Relaxed structures: Zn6SeTe5

One point defect at a time was put into Zn6SeTe5: Te vacancy (site 1 of 5); Te vacancy (site 4 of 5). The perfect cell has 36 atoms. Its lattice was held, and the atoms relaxed.

A neutral Te vacancy (site 1 of 5) in Zn6SeTe5 (P3m1), 36-atom cell, relaxed in PBEsol (VASP):
35
Lattice="6.352 3.6673 0 0 -7.3347 0 0 0 -20.8855" pbc="T T T"
Zn 4.069 -4.826 -20.836
Zn 1.979 -1.111 -20.836
Zn 6.046 -1.046 -20.156
Te 4.372 -4.788 -18.23
Te 2.098 -1.392 -18.23
Zn 4.708 -1.902 -17.726
Zn 6.118 0.54 -17.726
Zn 2.578 0.957 -17.21
Te 0.084 -2.573 -14.966
Te 4.387 -2.453 -14.966
Te 2.164 1.195 -14.678
Zn 2.22 -1.342 -13.952
Zn 4.389 2.415 -13.952
Zn 6.337 -1.214 -13.762
Se 2.164 -1.276 -11.444
Se 4.304 2.431 -11.444
Se 0.039 -4.913 -11.318
Zn 2.192 1.179 -10.682
Zn 4.254 -2.485 -10.638
Zn 0.044 -2.442 -10.638
Te 4.202 -2.45 -7.96
Te 2.131 1.215 -7.995
Te 6.34 1.253 -7.96
Zn 6.346 -1.219 -7.09
Zn 4.21 -4.885 -6.966
Zn 2.1 -1.204 -6.966
Te 6.295 -1.19 -4.431
Te 4.151 -4.86 -4.294
Te 2.049 -1.165 -4.294
Zn 4.209 -2.379 -3.406
Zn 6.282 1.211 -3.406
Zn 1.99 -6.039 -3.316
Te 4.168 -2.317 -0.742
Te 6.208 1.216 -0.742
Te 1.813 -5.937 -0.641

A neutral Te vacancy (site 4 of 5) in Zn6SeTe5 (P3m1), 36-atom cell, relaxed in PBEsol (VASP):
35
Lattice="6.352 3.6673 0 0 -7.3347 0 0 0 -20.8855" pbc="T T T"
Zn 6.329 -1.214 -20.831
Te 2.145 -1.27 -18.341
Te 4.286 2.438 -18.341
Te 0.019 -4.906 -18.209
Zn 2.178 1.183 -17.372
Zn 4.232 -2.48 -17.312
Zn 0.025 -2.432 -17.312
Te 2.108 -6.112 -14.694
Te 4.183 -2.443 -14.652
Te 6.32 1.259 -14.652
Zn 6.326 -1.212 -13.767
Zn 4.187 -4.879 -13.66
Zn 2.08 -1.193 -13.66
Se 6.279 -1.185 -11.288
Se 4.145 -4.855 -11.174
Se 2.038 -1.169 -11.174
Zn 4.194 -2.377 -10.484
Zn 6.269 1.216 -10.484
Zn 1.984 -6.04 -10.41
Te 4.157 -2.317 -7.81
Te 6.198 1.219 -7.81
Te 1.805 -5.937 -7.719
Zn 4.057 -4.826 -7.022
Zn 1.969 -1.108 -7.022
Zn 6.039 -1.047 -6.345
Te 4.359 -4.787 -4.417
Te 2.086 -1.389 -4.417
Zn 4.698 -1.9 -3.915
Zn 6.108 0.541 -3.915
Zn 2.56 0.962 -3.397
Te 0.075 -2.577 -1.154
Te 4.382 -2.451 -1.154
Te 2.155 1.196 -0.86
Zn 2.211 -1.344 -0.15
Zn 4.383 2.418 -0.15
